Orthorhombic Sr6Cu2AuBi3 from first principles

This crystal was derived from Ca2AuBi (Fm-3m) by replacing 66.7% of the Au by Cu in an ordered pattern, then replacing Ca by Sr.

How was it computed?
We optimised the atoms and lattice with plane-wave r2SCAN, keeping the symmetry. We then ran r2SCAN+SOC on the result. For comparison we relaxed it with PBEsol and the machine-learned potential PET-MAD-S 1.6.

Computing times, on virtual CPUs of a shared AMD EPYC server
Method | k-points | One run
r2SCAN | 5×5×5 | 2.3 min on 1 CPU
PBEsol | 5×5×5 | 79 s on 1 CPU
r2SCAN+SOC | 5×5×5 | 74 s on 6 CPUs
HSE06 | 5×5×5 | 60 s on 8 CPUs
HISS | 5×5×5 | 63 s on 8 CPUs
PET-MAD-S 1.6 | n/a | under 1 s on 1 CPU
One run is the wall time to compute the 12-atom cell from scratch, at fixed geometry with those k-points, plus any analysis of its bands, orbitals and charges, which differs between methods.

Where are the atoms?
data_Sr6Cu2AuBi3
_symmetry_space_group_name_H-M 'Immm'
_symmetry_Int_Tables_number 71
_cell_length_a 5.617
_cell_length_b 7.947
_cell_length_c 16.866
_cell_angle_alpha 90
_cell_angle_beta 90
_cell_angle_gamma 90
loop_
_atom_site_label
_atom_site_fract_x
_atom_site_fract_y
_atom_site_fract_z
Sr1 0.5 0.2492 0
Sr2 0 0.2498 0.1663
Au1 0 0 0
Cu1 0 0 0.3341
Bi1 0 0.5 0
Bi2 0.5 0 0.1681

What is known of its stability?
At 0 K, r2SCAN finds no imaginary vibration at the zone centre.

What does the calculation predict?
Property | r2SCAN | PBEsol | r2SCAN+SOC | PET-MAD-S 1.6
Band gap (eV) | 0.36 | 0.12 | 0.27 | n/a
Formation energy (eV/atom) | −0.691 | −0.585 | n/a | −0.687
Volume per atom (Å³) | 31.37 | 30.03 | n/a | 31.67
Bulk modulus (GPa) | n/a | 37 | n/a | 30
Shear modulus (GPa) | n/a | 21 | n/a | 13
Debye temperature from elasticity (K) | n/a | 188 | n/a | 151
Highest TO phonon at Γ (cm⁻¹) | 129 | 132 | n/a | 125

In r2SCAN the gap is indirect; the valence edge is mainly Bi p and Cu s.